Relaxed structures: Ge

Films of Ge with (11-20) faces were cut to different thicknesses. Hydrogen caps every broken bond. The in-plane lattice was held at the bulk's, and all atoms relaxed.

The (11-20) surface of Ge (P63/mmc), 4.1 Å film, hydrogen-capped, relaxed in PBE (Quantum ESPRESSO):
16
Lattice="6.6893 0 0 0 7.023 0 0 0 17.5741" pbc="T T F"
H 3.398 1.868 6.539
H 6.636 1.868 6.539
H 0.053 5.155 6.539
H 3.292 5.155 6.539
Ge 0.44 1.144 7.821
Ge 2.905 1.144 7.821
Ge 3.784 5.879 7.821
Ge 6.249 5.879 7.821
Ge 3.784 2.367 9.753
Ge 6.249 2.367 9.753
Ge 0.44 4.656 9.753
Ge 2.905 4.656 9.753
H 0.053 1.643 11.035
H 3.292 1.643 11.035
H 3.398 5.38 11.035
H 6.636 5.38 11.035

The (11-20) surface of Ge (P63/mmc), 8.1 Å film, hydrogen-capped, relaxed in PBE (Quantum ESPRESSO):
24
Lattice="6.6893 0 0 0 7.023 0 0 0 21.6364" pbc="T T F"
H 3.404 1.881 6.551
H 6.63 1.881 6.551
H 0.06 5.142 6.551
H 3.285 5.142 6.551
Ge 0.437 1.15 7.831
Ge 2.907 1.15 7.831
Ge 3.782 5.873 7.831
Ge 6.252 5.873 7.831
Ge 3.767 2.344 9.813
Ge 6.267 2.344 9.813
Ge 0.422 4.679 9.813
Ge 2.922 4.679 9.813
Ge 0.422 1.168 11.824
Ge 2.922 1.168 11.824
Ge 3.767 5.855 11.824
Ge 6.267 5.855 11.824
Ge 3.782 2.362 13.806
Ge 6.252 2.362 13.806
Ge 0.437 4.661 13.806
Ge 2.907 4.661 13.806
H 0.06 1.63 15.086
H 3.285 1.63 15.086
H 3.404 5.393 15.086
H 6.63 5.393 15.086

The (11-20) surface of Ge (P63/mmc), 12.2 Å film, hydrogen-capped, relaxed in PBE (Quantum ESPRESSO):
32
Lattice="6.6893 0 0 0 7.023 0 0 0 25.6987" pbc="T T F"
H 3.405 1.881 6.556
H 6.628 1.881 6.556
H 0.061 5.142 6.556
H 3.284 5.142 6.556
Ge 0.437 1.15 7.836
Ge 2.907 1.15 7.836
Ge 3.782 5.873 7.836
Ge 6.252 5.873 7.836
Ge 3.767 2.345 9.819
Ge 6.267 2.345 9.819
Ge 0.422 4.678 9.819
Ge 2.922 4.678 9.819
Ge 0.42 1.171 11.837
Ge 2.924 1.171 11.837
Ge 3.765 5.852 11.837
Ge 6.269 5.852 11.837
Ge 3.765 2.341 13.862
Ge 6.269 2.341 13.862
Ge 0.42 4.682 13.862
Ge 2.924 4.682 13.862
Ge 0.422 1.166 15.88
Ge 2.922 1.166 15.88
Ge 3.767 5.857 15.88
Ge 6.267 5.857 15.88
Ge 3.782 2.362 17.863
Ge 6.252 2.362 17.863
Ge 0.437 4.661 17.863
Ge 2.907 4.661 17.863
H 0.061 1.631 19.143
H 3.284 1.631 19.143
H 3.405 5.392 19.143
H 6.628 5.392 19.143

The (11-20) surface of Ge (P63/mmc), 16.2 Å film, hydrogen-capped, relaxed in PBE (Quantum ESPRESSO):
40
Lattice="6.6893 0 0 0 7.023 0 0 0 29.7611" pbc="T T F"
H 3.406 1.881 6.568
H 6.628 1.881 6.568
H 0.061 5.142 6.568
H 3.284 5.142 6.568
Ge 0.437 1.15 7.848
Ge 2.908 1.15 7.848
Ge 3.782 5.873 7.848
Ge 6.252 5.873 7.848
Ge 3.767 2.345 9.832
Ge 6.267 2.345 9.832
Ge 0.423 4.678 9.832
Ge 2.922 4.678 9.832
Ge 0.421 1.17 11.849
Ge 2.924 1.17 11.849
Ge 3.765 5.853 11.849
Ge 6.268 5.853 11.849
Ge 3.766 2.343 13.871
Ge 6.268 2.343 13.871
Ge 0.421 4.68 13.871
Ge 2.923 4.68 13.871
Ge 0.421 1.168 15.891
Ge 2.923 1.168 15.891
Ge 3.766 5.855 15.891
Ge 6.268 5.855 15.891
Ge 3.765 2.341 17.912
Ge 6.268 2.341 17.912
Ge 0.421 4.682 17.912
Ge 2.924 4.682 17.912
Ge 0.423 1.166 19.929
Ge 2.922 1.166 19.929
Ge 3.767 5.857 19.929
Ge 6.267 5.857 19.929
Ge 3.782 2.362 21.913
Ge 6.252 2.362 21.913
Ge 0.437 4.661 21.913
Ge 2.908 4.661 21.913
H 0.061 1.63 23.193
H 3.284 1.63 23.193
H 3.406 5.393 23.193
H 6.628 5.393 23.193
